Relaxed structures: In2GaP2As

In In2GaP2As, every Ga atom was replaced by B or Al. Each began in the structure of In2GaP2As, and the atoms and the lattice relaxed within its symmetry.

In2AlP2As (Imm2), relaxed in LDA (VASP):
{"group": "Imm2", "cell": {"a": 4.086, "b": 12.191, "c": 5.764}, "sites": [["Al", "2a", 0, 0, 0.9897], ["As", "2b", 0, 0.5, 0.7254], ["In", "4d", 0, 0.3321, 0.0056], ["P", "4d", 0, 0.1598, 0.7618]]}

In2AlP2As (Imm2), held on the lattice of In2GaP2As, relaxed in LDA (VASP):
{"group": "Imm2", "cell": {"a": 4.072, "b": 12.173, "c": 5.765}, "sites": [["Al", "2a", 0, 0, 0.9897], ["As", "2b", 0, 0.5, 0.7256], ["In", "4d", 0, 0.332, 0.0054], ["P", "4d", 0, 0.1598, 0.762]]}
